Crystal record: MoAsF (P-6m2)

The starting structure is that of MoS2 (P6_3/mmc), with S replaced by equal parts of As and F in one ordered arrangement.

How was it computed?
VASP relaxed the cell in rev-vdW-DF2, with PBE PAW potentials (F, As, Mo_sv), a 520 eV cutoff, Gaussian smearing of 0.1 eV. That geometry also served for all-electron LDA (FLEUR).

Computing times, on virtual CPUs of a shared server
Method | k-points | One run
rev-vdW-DF2 (VASP) | 14×14×3 | not given
LDA (FLEUR) | 14×14×3 | 14 min on 2 CPUs
r2SCAN (VASP) | 14×14×3 | not given
One run is the wall time to compute the 6-atom cell from scratch, at fixed geometry with those k-points, plus any analysis of its bands, orbitals and charges, which differs between methods.

A machine-learned potential finds that this structure, once disturbed, distorts and gains at least 212 meV per atom. The density of states is a broadened average over interpolated bands, and can be 20% or more from the value at the Fermi level itself. The spins were started parallel, and another order may lie lower.

Where are the atoms?
The crystal is hexagonal (P-6m2). Its primitive cell in extended XYZ format, in Å:
6
Lattice="2.8971 0 0 -1.4485 2.5089 0 0 0 13.0322" pbc="T T T"
F 0 1.673 1.537
F 0 1.673 11.495
As 1.449 0.836 4.479
As 1.449 0.836 8.553
Mo 1.449 0.836 0
Mo 0 1.673 6.516

What does the calculation predict?
Method | Spin moment per atom (μB) | Volume per atom (Å³) | Density of states at E_F (states/eV per atom)
rev-vdW-DF2 | 0.09 | 15.79 | 0.81
LDA | 0.09 | n/a | 0.88

It has no band gap in rev-vdW-DF2, and the states at the Fermi level are mainly Mo d. With 18×18×4 k-points in place of 14×14×3, rev-vdW-DF2 gives a spin moment per atom of 0.12 μB.